Relaxed structures from a DFT study of B on Se's site in WSe2 (P63/mmc)

They can include metastable forms and reference structures, such as a clean host or a free molecule. Learned potentials proposed many of the starting structures, and made any amorphous part.

A periodic cell (BSe35W18, charge -1), relaxed in r2SCAN+rVV10:
54
Lattice="9.9001 0 0 4.95 8.5737 0 0 0 13.1509" pbc="T T T"
Se 1.655 0.95 1.602
Se 4.953 0.954 1.604
Se 8.25 0.951 1.602
Se 3.304 3.812 1.607
Se 6.599 3.811 1.607
Se 9.902 3.815 1.6
Se 4.952 6.667 1.608
Se 8.253 6.669 1.603
Se 11.551 6.669 1.602
W 3.296 1.899 3.266
W 6.598 1.898 3.266
W 9.896 1.901 3.257
W 4.945 4.757 3.271
W 8.247 4.757 3.267
W 11.545 4.758 3.266
W 6.597 7.615 3.267
W 9.896 7.616 3.267
W 13.195 7.615 3.267
Se 1.648 0.955 4.924
Se 4.953 0.954 4.928
Se 8.258 0.955 4.925
Se 3.3 3.808 4.93
Se 6.604 3.807 4.93
Se 9.903 3.808 4.928
Se 4.952 6.671 4.929
Se 8.253 6.668 4.93
Se 11.552 6.668 4.93
Se 3.264 1.906 8.164
Se 6.632 1.905 8.161
Se 8.261 4.726 8.164
Se 11.534 4.727 8.165
Se 4.951 4.762 8.163
Se 6.574 7.646 8.162
Se 9.895 7.614 8.175
Se 13.22 7.649 8.163
B 9.905 1.907 8.917
W 4.957 0.978 9.821
W 8.249 0.954 9.847
W 3.31 3.815 9.821
W 6.603 3.813 9.823
W 4.956 6.67 9.822
W 8.23 6.658 9.818
W 11.578 6.661 9.82
W 1.671 0.944 9.854
W 9.903 3.832 9.854
Se 3.32 1.913 11.495
Se 6.582 1.909 11.495
Se 9.902 1.903 11.511
Se 4.95 4.76 11.485
Se 8.23 4.772 11.494
Se 11.569 4.772 11.493
Se 6.599 7.595 11.493
Se 9.894 7.612 11.451
Se 13.198 7.601 11.491

A periodic cell (BSe35W18, charge +1), relaxed in r2SCAN+rVV10:
54
Lattice="9.9001 0 0 4.95 8.5737 0 0 0 13.1509" pbc="T T T"
Se 1.655 0.952 1.63
Se 4.955 0.952 1.634
Se 8.253 0.953 1.633
Se 3.309 3.814 1.634
Se 6.601 3.813 1.634
Se 9.905 3.814 1.629
Se 4.955 6.67 1.635
Se 8.255 6.67 1.631
Se 11.552 6.671 1.635
W 3.297 1.901 3.29
W 6.595 1.902 3.293
W 9.899 1.901 3.287
W 4.949 4.761 3.295
W 8.248 4.76 3.291
W 11.545 4.758 3.29
W 6.597 7.616 3.293
W 9.896 7.616 3.297
W 13.198 7.617 3.295
Se 1.654 0.958 4.945
Se 4.951 0.957 4.949
Se 8.256 0.959 4.946
Se 3.304 3.813 4.946
Se 6.606 3.814 4.95
Se 9.903 3.812 4.948
Se 4.956 6.673 4.952
Se 8.251 6.67 4.953
Se 11.553 6.67 4.952
Se 3.287 1.927 8.128
Se 11.564 4.739 8.127
Se 6.617 1.886 8.161
Se 8.279 4.721 8.171
Se 4.943 4.756 8.197
Se 9.898 7.614 8.158
Se 13.196 7.645 8.16
Se 6.577 7.67 8.171
B 9.808 1.838 9.103
W 1.756 0.996 9.836
W 4.936 0.959 9.819
W 3.266 3.789 9.838
W 6.62 3.786 9.822
W 9.989 3.882 9.836
W 4.94 6.699 9.819
W 8.236 6.662 9.803
W 11.55 6.651 9.819
W 8.155 0.9 9.885
Se 9.907 1.911 11.441
Se 3.324 1.913 11.543
Se 6.547 1.911 11.529
Se 4.956 4.769 11.456
Se 8.264 4.773 11.475
Se 11.57 4.777 11.54
Se 6.617 7.626 11.476
Se 9.891 7.61 11.467
Se 13.178 7.57 11.525

A periodic cell (BSe35W18, atomic moments summing to 0.9 μB), relaxed in r2SCAN+rVV10:
54
Lattice="9.9001 0 0 4.95 8.5737 0 0 0 13.1509" pbc="T T T"
Se 1.655 0.951 1.607
Se 4.954 0.953 1.61
Se 8.252 0.952 1.607
Se 3.306 3.812 1.611
Se 6.601 3.812 1.611
Se 9.903 3.814 1.605
Se 4.953 6.668 1.611
Se 8.254 6.669 1.608
Se 11.551 6.67 1.609
W 3.296 1.899 3.269
W 6.597 1.899 3.269
W 9.897 1.901 3.262
W 4.947 4.759 3.273
W 8.247 4.758 3.269
W 11.545 4.758 3.268
W 6.597 7.616 3.27
W 9.896 7.615 3.272
W 13.196 7.616 3.27
Se 1.65 0.956 4.926
Se 4.953 0.955 4.928
Se 8.258 0.956 4.926
Se 3.302 3.81 4.928
Se 6.605 3.81 4.93
Se 9.903 3.809 4.928
Se 4.953 6.672 4.93
Se 8.252 6.669 4.932
Se 11.553 6.669 4.931
Se 3.274 1.915 8.143
Se 11.548 4.731 8.144
Se 6.621 1.896 8.153
Se 8.269 4.724 8.167
Se 4.945 4.755 8.172
Se 9.894 7.611 8.159
Se 13.208 7.646 8.155
Se 6.577 7.658 8.167
B 9.862 1.869 8.958
W 1.711 0.98 9.845
W 4.946 0.964 9.815
W 3.288 3.801 9.825
W 6.608 3.795 9.817
W 9.948 3.849 9.843
W 4.945 6.679 9.813
W 8.235 6.662 9.807
W 11.563 6.658 9.813
W 8.215 0.941 9.851
Se 3.327 1.914 11.516
Se 6.568 1.907 11.502
Se 9.905 1.908 11.492
Se 4.953 4.763 11.465
Se 8.246 4.77 11.479
Se 11.571 4.777 11.511
Se 6.604 7.611 11.478
Se 9.893 7.609 11.457
Se 13.191 7.593 11.494

A periodic cell (BSe75W38, charge +1), relaxed in r2SCAN+rVV10:
114
Lattice="-11.5501 -8.5737 0 -13.2001 5.7158 0 -6.6001 0 -13.1509" pbc="T T T"
Se -16.498 -7.618 -11.556
Se -24.75 -4.763 -11.554
Se -21.449 -4.76 -11.552
Se -18.151 -4.762 -11.556
Se -14.851 -4.762 -11.553
Se -26.399 -1.901 -11.554
Se -23.099 -1.903 -11.552
Se -19.798 -1.904 -11.553
Se -16.504 -1.906 -11.552
Se -13.201 -1.904 -11.553
Se -9.899 -1.903 -11.554
Se -24.75 0.956 -11.554
Se -21.448 0.954 -11.551
Se -18.152 0.956 -11.55
Se -14.852 0.954 -11.552
Se -11.547 0.954 -11.554
Se -8.25 0.952 -11.554
Se -19.799 3.814 -11.551
Se -16.5 3.816 -11.551
W -18.15 -6.668 -9.895
W -14.852 -6.667 -9.89
W -26.4 -3.808 -9.89
W -23.101 -3.81 -9.89
W -19.799 -3.811 -9.89
W -16.503 -3.813 -9.89
W -13.201 -3.809 -9.891
W -24.75 -0.95 -9.891
W -21.449 -0.953 -9.89
W -18.152 -0.952 -9.888
W -14.853 -0.955 -9.89
W -11.55 -0.951 -9.892
W -8.251 -0.95 -9.889
W -23.101 1.907 -9.891
W -19.801 1.908 -9.888
W -16.502 1.909 -9.89
W -13.2 1.906 -9.891
W -9.899 1.906 -9.889
W -18.151 4.769 -9.888
Se -16.505 -7.615 -8.226
Se -21.449 -4.76 -8.227
Se -18.15 -4.768 -8.228
Se -14.849 -4.761 -8.23
Se -11.549 -4.76 -8.228
Se -26.399 -1.902 -8.228
Se -23.1 -1.904 -8.229
Se -19.8 -1.907 -8.227
Se -16.501 -1.906 -8.227
Se -13.199 -1.903 -8.228
Se -9.9 -1.902 -8.229
Se -21.45 0.954 -8.229
Se -18.149 0.956 -8.227
Se -14.85 0.954 -8.23
Se -11.55 0.954 -8.229
Se -8.244 0.958 -8.227
Se -19.8 3.816 -8.226
Se -16.499 3.816 -8.227
Se -13.2 3.811 -8.229
Se -11.546 -6.669 -4.98
Se -14.855 -6.641 -5
Se -23.088 -3.819 -4.981
Se -16.482 -3.84 -4.999
Se -13.215 -3.819 -4.959
Se -9.906 -3.804 -4.979
Se -21.447 -0.955 -4.993
Se -18.15 -0.959 -4.992
Se -14.851 -0.953 -4.99
Se -11.552 -0.956 -4.966
Se -8.249 -0.923 -4.954
Se -19.809 1.908 -4.984
Se -16.51 1.919 -5
Se -13.2 1.904 -4.983
Se -9.882 1.893 -4.967
Se -14.846 4.771 -4.989
Se -19.759 -3.878 -4.937
Se -4.978 -0.887 -4.936
B -6.704 1.808 -4.016
W -13.2 -7.619 -3.314
W -21.468 -4.791 -3.301
W -14.876 -4.783 -3.288
W -11.546 -4.768 -3.313
W -8.253 -4.768 -3.321
W -18.039 -4.715 -3.278
W -23.088 -1.907 -3.324
W -19.801 -1.907 -3.327
W -16.494 -1.909 -3.326
W -13.209 -1.898 -3.314
W -9.903 -1.914 -3.298
W -6.621 -1.92 -3.302
W -18.149 0.954 -3.332
W -14.865 0.958 -3.33
W -11.561 0.952 -3.302
W -4.834 1.034 -3.269
W -16.496 3.816 -3.327
W -13.201 3.818 -3.323
W -8.372 0.909 -3.217
Se -11.534 -6.678 -1.656
Se -23.107 -3.801 -1.652
Se -19.787 -3.806 -1.657
Se -13.199 -3.806 -1.651
Se -6.596 -3.833 -1.654
Se -21.444 -0.956 -1.658
Se -18.151 -0.956 -1.668
Se -14.86 -0.935 -1.658
Se -4.94 -0.946 -1.658
Se -16.507 1.909 -1.665
Se -13.227 1.908 -1.659
Se -14.847 4.762 -1.656
Se -14.787 -6.654 -1.574
Se -16.469 -3.768 -1.588
Se -9.904 -3.827 -1.645
Se -11.566 -0.959 -1.644
Se -8.259 -1.013 -1.591
Se -9.976 1.932 -1.577
Se -6.592 1.913 -1.63

A periodic cell (BSe75W38, charge -1), relaxed in r2SCAN+rVV10:
114
Lattice="-11.5501 -8.5737 0 -13.2001 5.7158 0 -6.6001 0 -13.1509" pbc="T T T"
Se -16.498 -7.621 -11.532
Se -24.75 -4.764 -11.531
Se -21.448 -4.762 -11.529
Se -18.149 -4.763 -11.532
Se -14.85 -4.762 -11.529
Se -26.4 -1.903 -11.531
Se -23.1 -1.905 -11.53
Se -19.799 -1.906 -11.53
Se -16.502 -1.906 -11.531
Se -13.2 -1.905 -11.53
Se -9.899 -1.905 -11.531
Se -24.75 0.953 -11.531
Se -21.449 0.952 -11.531
Se -18.15 0.954 -11.53
Se -14.852 0.952 -11.531
Se -11.547 0.953 -11.531
Se -8.251 0.951 -11.532
Se -19.801 3.811 -11.529
Se -16.501 3.812 -11.529
W -18.15 -6.669 -9.871
W -14.851 -6.668 -9.865
W -26.4 -3.809 -9.867
W -23.1 -3.811 -9.866
W -19.799 -3.812 -9.865
W -16.502 -3.812 -9.865
W -13.2 -3.81 -9.866
W -24.751 -0.952 -9.866
W -21.45 -0.954 -9.867
W -18.15 -0.952 -9.866
W -14.852 -0.954 -9.867
W -11.55 -0.953 -9.867
W -8.25 -0.951 -9.865
W -23.1 1.905 -9.867
W -19.801 1.906 -9.865
W -16.501 1.907 -9.866
W -13.2 1.904 -9.868
W -9.897 1.905 -9.865
W -18.151 4.765 -9.865
Se -16.504 -7.619 -8.201
Se -21.45 -4.763 -8.201
Se -18.15 -4.769 -8.2
Se -14.851 -4.763 -8.201
Se -11.55 -4.761 -8.202
Se -26.4 -1.904 -8.202
Se -23.101 -1.905 -8.203
Se -19.8 -1.905 -8.202
Se -16.502 -1.906 -8.201
Se -13.2 -1.905 -8.202
Se -9.899 -1.904 -8.203
Se -21.45 0.952 -8.202
Se -18.15 0.954 -8.202
Se -14.85 0.952 -8.204
Se -11.549 0.953 -8.203
Se -8.244 0.956 -8.2
Se -19.801 3.812 -8.201
Se -16.5 3.812 -8.202
Se -13.201 3.809 -8.203
Se -14.901 -6.664 -4.954
Se -11.559 -6.665 -4.979
Se -19.78 -3.856 -4.955
Se -16.52 -3.858 -4.956
Se -23.099 -3.812 -4.973
Se -13.202 -3.811 -4.972
Se -9.892 -3.803 -4.979
Se -21.447 -0.961 -4.98
Se -18.149 -0.97 -4.969
Se -14.849 -0.959 -4.983
Se -11.534 -0.944 -4.969
Se -8.218 -0.911 -4.955
Se -4.979 -0.913 -4.955
Se -19.797 1.906 -4.971
Se -16.506 1.909 -4.979
Se -13.193 1.91 -4.981
Se -9.85 1.912 -4.956
Se -14.865 4.773 -4.969
B -6.602 1.904 -4.183
W -13.206 -7.606 -3.307
W -21.458 -4.758 -3.297
W -14.842 -4.758 -3.296
W -11.544 -4.76 -3.316
W -8.249 -4.769 -3.316
W -18.15 -4.748 -3.253
W -23.104 -1.901 -3.317
W -19.809 -1.918 -3.307
W -16.488 -1.917 -3.309
W -13.194 -1.901 -3.316
W -9.883 -1.906 -3.307
W -6.598 -1.915 -3.295
W -18.147 0.945 -3.314
W -8.262 0.947 -3.253
W -4.938 0.944 -3.252
W -14.849 0.953 -3.323
W -11.545 0.969 -3.309
W -16.515 3.807 -3.307
W -13.206 3.814 -3.316
Se -11.548 -6.663 -1.651
Se -9.896 -3.814 -1.651
Se -21.455 -0.953 -1.652
Se -18.147 -0.964 -1.655
Se -14.842 -0.946 -1.655
Se -11.542 -0.947 -1.656
Se -16.497 1.897 -1.653
Se -13.207 1.909 -1.654
Se -14.857 4.766 -1.655
Se -14.823 -6.654 -1.618
Se -23.115 -3.801 -1.647
Se -19.827 -3.794 -1.617
Se -16.472 -3.792 -1.618
Se -13.186 -3.801 -1.646
Se -6.597 -3.83 -1.646
Se -8.25 -0.983 -1.617
Se -4.948 -0.986 -1.616
Se -9.929 1.921 -1.618
Se -6.6 1.906 -1.587

A periodic cell (BSe75W38, charge +1), relaxed in r2SCAN+rVV10:
114
Lattice="-11.5501 -8.5737 0 -13.2001 5.7158 0 -6.6001 0 -13.1509" pbc="T T T"
Se -16.5 -7.622 -11.547
Se -24.751 -4.762 -11.542
Se -21.449 -4.761 -11.538
Se -18.152 -4.761 -11.544
Se -14.851 -4.76 -11.545
Se -26.4 -1.904 -11.547
Se -23.099 -1.904 -11.54
Se -19.8 -1.904 -11.538
Se -16.504 -1.904 -11.544
Se -13.198 -1.905 -11.545
Se -9.898 -1.905 -11.545
Se -24.748 0.954 -11.546
Se -21.45 0.952 -11.54
Se -18.154 0.954 -11.539
Se -14.854 0.954 -11.543
Se -11.55 0.953 -11.542
Se -8.252 0.953 -11.544
Se -19.802 3.811 -11.541
Se -16.502 3.815 -11.542
W -18.149 -6.667 -9.887
W -14.852 -6.667 -9.884
W -26.401 -3.806 -9.88
W -23.099 -3.81 -9.877
W -19.797 -3.81 -9.876
W -16.501 -3.809 -9.882
W -13.199 -3.81 -9.883
W -21.451 -0.952 -9.875
W -18.15 -0.95 -9.875
W -14.85 -0.952 -9.883
W -11.548 -0.952 -9.882
W -24.75 -0.949 -9.88
W -8.249 -0.95 -9.879
W -23.1 1.908 -9.88
W -19.801 1.91 -9.876
W -16.503 1.909 -9.879
W -13.2 1.906 -9.879
W -9.898 1.907 -9.878
W -18.151 4.766 -9.88
Se -16.503 -7.617 -8.218
Se -21.448 -4.764 -8.213
Se -18.147 -4.768 -8.216
Se -14.85 -4.762 -8.221
Se -11.551 -4.761 -8.217
Se -26.404 -1.9 -8.219
Se -23.104 -1.906 -8.214
Se -19.8 -1.906 -8.212
Se -16.498 -1.905 -8.217
Se -13.198 -1.906 -8.221
Se -9.899 -1.904 -8.216
Se -21.453 0.956 -8.215
Se -18.151 0.957 -8.213
Se -14.852 0.953 -8.219
Se -11.549 0.952 -8.217
Se -8.245 0.956 -8.214
Se -19.801 3.814 -8.212
Se -16.503 3.815 -8.216
Se -13.203 3.811 -8.217
Se -14.875 -6.652 -4.996
Se -11.552 -6.667 -4.992
Se -19.769 -3.867 -4.962
Se -23.095 -3.815 -4.99
Se -16.496 -3.845 -4.994
Se -13.215 -3.818 -4.969
Se -9.901 -3.803 -4.991
Se -21.443 -0.956 -5.003
Se -18.145 -0.962 -4.991
Se -14.847 -0.955 -4.994
Se -11.546 -0.951 -4.981
Se -8.24 -0.918 -4.974
Se -4.984 -0.894 -4.96
Se -19.801 1.912 -4.988
Se -16.506 1.916 -5.002
Se -13.195 1.908 -4.993
Se -9.87 1.899 -4.976
Se -14.856 4.769 -4.992
B -6.682 1.837 -4.067
W -13.204 -7.612 -3.324
W -21.466 -4.775 -3.313
W -14.872 -4.779 -3.3
W -11.543 -4.771 -3.327
W -8.252 -4.765 -3.333
W -18.088 -4.71 -3.276
W -23.093 -1.903 -3.334
W -19.806 -1.919 -3.335
W -16.491 -1.915 -3.325
W -13.201 -1.897 -3.322
W -9.899 -1.909 -3.313
W -6.618 -1.912 -3.313
W -18.144 0.951 -3.336
W -14.858 0.958 -3.338
W -11.553 0.959 -3.315
W -4.867 0.981 -3.277
W -16.512 3.812 -3.331
W -13.204 3.813 -3.331
W -8.334 0.906 -3.247
Se -11.54 -6.672 -1.666
Se -23.11 -3.798 -1.665
Se -19.801 -3.802 -1.653
Se -13.193 -3.81 -1.663
Se -9.899 -3.822 -1.66
Se -6.595 -3.826 -1.665
Se -21.444 -0.953 -1.67
Se -18.148 -0.955 -1.675
Se -11.555 -0.953 -1.656
Se -4.941 -0.958 -1.652
Se -14.851 -0.94 -1.666
Se -16.504 1.906 -1.668
Se -13.218 1.909 -1.665
Se -6.592 1.911 -1.655
Se -14.855 4.763 -1.671
Se -14.802 -6.655 -1.6
Se -16.468 -3.778 -1.605
Se -8.255 -1.002 -1.606
Se -9.952 1.926 -1.607

A periodic cell (BSe75W38, atomic moments summing to 0.9 μB), relaxed in r2SCAN+rVV10:
114
Lattice="-11.5501 -8.5737 0 -13.2001 5.7158 0 -6.6001 0 -13.1509" pbc="T T T"
Se -16.499 -7.621 -11.535
Se -24.75 -4.763 -11.532
Se -21.449 -4.762 -11.53
Se -18.15 -4.762 -11.535
Se -14.851 -4.761 -11.533
Se -26.4 -1.903 -11.534
Se -23.1 -1.904 -11.532
Se -19.799 -1.905 -11.532
Se -16.503 -1.905 -11.533
Se -13.201 -1.904 -11.533
Se -9.899 -1.904 -11.534
Se -24.75 0.954 -11.535
Se -21.449 0.953 -11.532
Se -18.151 0.955 -11.531
Se -14.851 0.953 -11.532
Se -11.548 0.954 -11.532
Se -8.251 0.952 -11.533
Se -19.801 3.812 -11.532
Se -16.501 3.813 -11.531
W -18.15 -6.668 -9.874
W -14.852 -6.668 -9.87
W -26.4 -3.809 -9.869
W -23.1 -3.81 -9.868
W -19.798 -3.811 -9.868
W -16.502 -3.811 -9.869
W -13.201 -3.81 -9.871
W -24.751 -0.951 -9.87
W -21.45 -0.953 -9.869
W -18.151 -0.951 -9.868
W -14.852 -0.953 -9.87
W -11.55 -0.953 -9.87
W -8.25 -0.951 -9.868
W -23.1 1.906 -9.87
W -19.801 1.907 -9.868
W -16.501 1.907 -9.869
W -13.2 1.905 -9.87
W -9.898 1.906 -9.867
W -18.151 4.766 -9.868
Se -16.504 -7.617 -8.206
Se -21.449 -4.762 -8.205
Se -18.15 -4.769 -8.205
Se -14.851 -4.763 -8.208
Se -11.55 -4.761 -8.207
Se -26.401 -1.904 -8.207
Se -23.102 -1.904 -8.206
Se -19.8 -1.905 -8.205
Se -16.502 -1.905 -8.206
Se -13.201 -1.905 -8.206
Se -9.899 -1.904 -8.207
Se -21.451 0.953 -8.206
Se -18.15 0.955 -8.205
Se -14.85 0.953 -8.207
Se -11.549 0.952 -8.206
Se -8.244 0.956 -8.204
Se -19.8 3.813 -8.204
Se -16.5 3.814 -8.206
Se -13.201 3.81 -8.206
Se -14.88 -6.656 -4.978
Se -11.557 -6.669 -4.981
Se -16.504 -3.851 -4.974
Se -23.101 -3.815 -4.978
Se -13.21 -3.817 -4.967
Se -9.902 -3.806 -4.981
Se -21.451 -0.96 -4.988
Se -18.15 -0.968 -4.979
Se -14.853 -0.959 -4.985
Se -11.548 -0.951 -4.974
Se -8.238 -0.92 -4.964
Se -4.981 -0.905 -4.95
Se -19.804 1.903 -4.98
Se -16.509 1.91 -4.989
Se -13.2 1.906 -4.982
Se -9.874 1.903 -4.971
Se -14.862 4.769 -4.979
Se -19.776 -3.864 -4.95
B -6.651 1.855 -4.139
W -13.207 -7.613 -3.312
W -21.468 -4.776 -3.304
W -14.858 -4.774 -3.294
W -11.548 -4.766 -3.317
W -8.253 -4.768 -3.322
W -18.107 -4.733 -3.265
W -23.1 -1.904 -3.322
W -19.81 -1.916 -3.318
W -16.493 -1.917 -3.315
W -13.203 -1.901 -3.316
W -9.898 -1.908 -3.309
W -6.615 -1.919 -3.306
W -18.151 0.947 -3.323
W -8.306 0.935 -3.255
W -14.858 0.953 -3.326
W -11.553 0.958 -3.31
W -4.894 0.981 -3.265
W -16.513 3.808 -3.317
W -13.208 3.813 -3.32
Se -11.545 -6.671 -1.655
Se -23.115 -3.803 -1.652
Se -9.901 -3.818 -1.652
Se -6.6 -3.83 -1.653
Se -21.453 -0.954 -1.656
Se -18.151 -0.962 -1.662
Se -11.555 -0.953 -1.652
Se -14.852 -0.944 -1.656
Se -16.505 1.9 -1.658
Se -13.216 1.906 -1.658
Se -14.858 4.762 -1.657
Se -14.81 -6.655 -1.599
Se -19.813 -3.802 -1.638
Se -16.472 -3.785 -1.605
Se -13.193 -3.806 -1.65
Se -8.257 -0.991 -1.617
Se -4.951 -0.967 -1.64
Se -9.946 1.922 -1.608
Se -6.598 1.908 -1.613

A periodic cell (BSe35W18, charge +1), relaxed in HSE06:
54
Lattice="9.9001 0 0 4.95 8.5737 0 0 0 13.1509" pbc="T T T"
Se 1.654 0.951 1.639
Se 4.954 0.951 1.643
Se 8.252 0.952 1.642
Se 3.308 3.813 1.643
Se 6.601 3.813 1.643
Se 9.904 3.812 1.64
Se 4.954 6.669 1.644
Se 8.253 6.67 1.642
Se 11.551 6.671 1.646
W 3.298 1.902 3.29
W 6.596 1.902 3.293
W 9.9 1.901 3.287
W 4.95 4.761 3.295
W 8.248 4.761 3.291
W 11.546 4.758 3.29
W 6.597 7.618 3.293
W 9.897 7.616 3.297
W 13.199 7.618 3.295
Se 1.653 0.957 4.936
Se 4.95 0.955 4.94
Se 8.255 0.958 4.938
Se 3.303 3.813 4.937
Se 6.606 3.814 4.941
Se 9.902 3.811 4.937
Se 4.955 6.671 4.943
Se 8.249 6.67 4.942
Se 11.553 6.67 4.941
Se 3.287 1.928 8.139
Se 11.566 4.739 8.136
Se 6.618 1.887 8.172
Se 8.279 4.721 8.18
Se 4.944 4.758 8.208
Se 9.899 7.615 8.167
Se 13.197 7.646 8.168
Se 6.578 7.671 8.18
B 9.809 1.839 9.112
W 1.754 0.995 9.836
W 4.935 0.958 9.819
W 3.265 3.788 9.838
W 6.62 3.786 9.822
W 9.989 3.881 9.836
W 4.939 6.7 9.819
W 8.235 6.661 9.803
W 11.549 6.651 9.819
W 8.155 0.899 9.885
Se 9.908 1.913 11.433
Se 4.957 4.77 11.445
Se 3.324 1.913 11.532
Se 6.548 1.911 11.518
Se 8.264 4.773 11.466
Se 11.571 4.778 11.531
Se 6.619 7.627 11.467
Se 9.892 7.612 11.457
Se 13.179 7.571 11.516

A periodic cell (BSe35W18, net moment 1 μB), relaxed in HSE06:
54
Lattice="9.9001 0 0 4.95 8.5737 0 0 0 13.1509" pbc="T T T"
Se 1.655 0.95 1.615
Se 4.953 0.951 1.619
Se 8.251 0.951 1.616
Se 3.305 3.812 1.62
Se 6.6 3.812 1.62
Se 9.902 3.813 1.616
Se 4.952 6.667 1.62
Se 8.252 6.669 1.619
Se 11.551 6.67 1.62
W 3.297 1.9 3.269
W 6.597 1.9 3.269
W 9.898 1.901 3.262
W 4.948 4.759 3.273
W 8.248 4.758 3.269
W 11.546 4.758 3.268
W 6.597 7.617 3.27
W 9.897 7.616 3.272
W 13.198 7.617 3.27
Se 1.649 0.956 4.917
Se 4.952 0.954 4.919
Se 8.256 0.956 4.917
Se 3.301 3.81 4.919
Se 6.605 3.81 4.921
Se 9.902 3.807 4.918
Se 4.952 6.67 4.922
Se 8.251 6.668 4.921
Se 11.553 6.669 4.92
Se 3.274 1.915 8.154
Se 6.622 1.896 8.164
Se 8.269 4.724 8.177
Se 11.549 4.731 8.153
Se 4.946 4.756 8.183
Se 9.895 7.613 8.168
Se 13.208 7.647 8.163
Se 6.578 7.658 8.176
B 9.863 1.87 8.967
W 1.709 0.979 9.845
W 4.945 0.963 9.815
W 3.287 3.8 9.825
W 6.607 3.795 9.817
W 9.947 3.849 9.843
W 4.944 6.68 9.813
W 8.235 6.661 9.807
W 11.562 6.658 9.813
W 8.215 0.94 9.851
Se 9.894 7.61 11.447
Se 3.327 1.915 11.505
Se 6.57 1.908 11.491
Se 9.906 1.91 11.483
Se 4.954 4.764 11.454
Se 8.246 4.77 11.47
Se 11.573 4.778 11.502
Se 6.605 7.611 11.469
Se 13.192 7.593 11.485

A periodic cell (BSe35W18, charge -1), relaxed in HSE06:
54
Lattice="9.9001 0 0 4.95 8.5737 0 0 0 13.1509" pbc="T T T"
Se 1.654 0.95 1.611
Se 4.952 0.952 1.613
Se 8.249 0.95 1.61
Se 3.302 3.811 1.616
Se 6.599 3.811 1.616
Se 9.901 3.813 1.611
Se 4.951 6.666 1.616
Se 8.252 6.668 1.614
Se 11.551 6.669 1.613
W 3.297 1.9 3.266
W 6.598 1.899 3.266
W 9.897 1.901 3.257
W 4.946 4.757 3.271
W 8.247 4.758 3.267
W 11.546 4.759 3.266
W 6.596 7.616 3.267
W 9.897 7.616 3.267
W 13.196 7.617 3.267
Se 1.647 0.955 4.916
Se 4.952 0.953 4.919
Se 8.257 0.955 4.916
Se 3.298 3.808 4.921
Se 6.604 3.807 4.92
Se 9.902 3.807 4.917
Se 4.951 6.67 4.92
Se 8.251 6.667 4.919
Se 11.552 6.667 4.92
Se 3.264 1.906 8.175
Se 6.634 1.906 8.172
Se 8.261 4.726 8.173
Se 11.535 4.727 8.174
Se 4.952 4.763 8.174
Se 6.576 7.647 8.171
Se 9.896 7.616 8.184
Se 13.221 7.649 8.171
B 9.906 1.908 8.925
W 4.956 0.977 9.821
W 8.25 0.953 9.847
W 3.309 3.815 9.821
W 6.602 3.812 9.823
W 4.955 6.67 9.822
W 8.23 6.657 9.818
W 11.577 6.661 9.82
W 1.669 0.943 9.854
W 9.903 3.832 9.854
Se 9.895 7.613 11.442
Se 3.32 1.913 11.484
Se 6.583 1.909 11.484
Se 9.903 1.905 11.503
Se 4.951 4.762 11.474
Se 8.23 4.772 11.485
Se 11.571 4.773 11.483
Se 6.6 7.596 11.485
Se 13.199 7.601 11.482

A periodic cell (BSe35W18, charge +1), relaxed in DD-RSH-CAM:
54
Lattice="9.9001 0 0 4.95 8.5737 0 0 0 13.1509" pbc="T T T"
Se 1.654 0.952 1.634
Se 4.954 0.951 1.638
Se 8.253 0.953 1.636
Se 3.307 3.813 1.638
Se 6.602 3.813 1.637
Se 9.904 3.812 1.635
Se 4.954 6.67 1.638
Se 8.253 6.67 1.637
Se 11.552 6.671 1.64
W 3.298 1.901 3.289
W 6.597 1.902 3.292
W 9.899 1.901 3.287
W 4.95 4.761 3.293
W 8.248 4.76 3.29
W 11.546 4.758 3.29
W 6.597 7.618 3.292
W 9.896 7.617 3.295
W 13.199 7.618 3.294
Se 1.652 0.958 4.943
Se 4.951 0.955 4.944
Se 8.256 0.958 4.944
Se 3.303 3.813 4.941
Se 6.605 3.814 4.945
Se 9.903 3.81 4.943
Se 4.955 6.672 4.946
Se 8.25 6.67 4.946
Se 11.553 6.67 4.944
Se 3.286 1.926 8.135
Se 11.564 4.739 8.132
Se 6.619 1.887 8.166
Se 8.277 4.72 8.176
Se 4.942 4.756 8.201
Se 9.897 7.615 8.163
Se 13.198 7.646 8.163
Se 6.575 7.67 8.176
B 9.811 1.843 9.108
W 1.757 0.996 9.838
W 4.937 0.956 9.82
W 3.266 3.789 9.839
W 6.616 3.787 9.823
W 9.99 3.884 9.837
W 4.939 6.696 9.82
W 8.232 6.66 9.803
W 11.551 6.654 9.82
W 8.159 0.902 9.884
Se 9.909 1.912 11.441
Se 3.324 1.912 11.536
Se 6.551 1.91 11.522
Se 4.956 4.768 11.452
Se 8.262 4.772 11.471
Se 11.57 4.778 11.536
Se 6.616 7.626 11.473
Se 9.892 7.611 11.461
Se 13.18 7.573 11.52

A periodic cell (BSe35W18, net moment 1 μB), relaxed in DD-RSH-CAM:
54
Lattice="9.9001 0 0 4.95 8.5737 0 0 0 13.1509" pbc="T T T"
Se 1.655 0.951 1.612
Se 4.953 0.952 1.615
Se 8.251 0.952 1.612
Se 3.304 3.812 1.616
Se 6.601 3.812 1.616
Se 9.902 3.813 1.612
Se 4.953 6.668 1.616
Se 8.253 6.669 1.615
Se 11.552 6.67 1.616
W 3.297 1.9 3.269
W 6.598 1.9 3.27
W 9.898 1.901 3.263
W 4.948 4.759 3.272
W 8.248 4.758 3.27
W 11.546 4.758 3.269
W 6.597 7.617 3.271
W 9.897 7.616 3.271
W 13.198 7.617 3.27
Se 1.649 0.956 4.923
Se 4.952 0.954 4.924
Se 8.258 0.956 4.923
Se 3.301 3.81 4.924
Se 6.604 3.81 4.925
Se 9.903 3.807 4.924
Se 4.953 6.67 4.926
Se 8.252 6.668 4.925
Se 11.553 6.669 4.924
Se 3.274 1.915 8.149
Se 11.548 4.731 8.149
Se 6.622 1.897 8.157
Se 8.269 4.723 8.169
Se 4.947 4.758 8.177
Se 9.895 7.613 8.163
Se 13.208 7.646 8.157
Se 6.577 7.658 8.168
B 9.858 1.866 8.974
W 1.71 0.976 9.846
W 4.947 0.964 9.815
W 3.291 3.802 9.824
W 6.607 3.796 9.816
W 9.945 3.85 9.845
W 4.945 6.679 9.813
W 8.234 6.661 9.806
W 11.563 6.658 9.813
W 8.211 0.938 9.853
Se 9.894 7.61 11.449
Se 3.327 1.915 11.507
Se 6.568 1.91 11.496
Se 9.905 1.908 11.482
Se 4.955 4.764 11.458
Se 8.245 4.771 11.474
Se 11.573 4.777 11.504
Se 6.605 7.61 11.474
Se 13.192 7.591 11.491
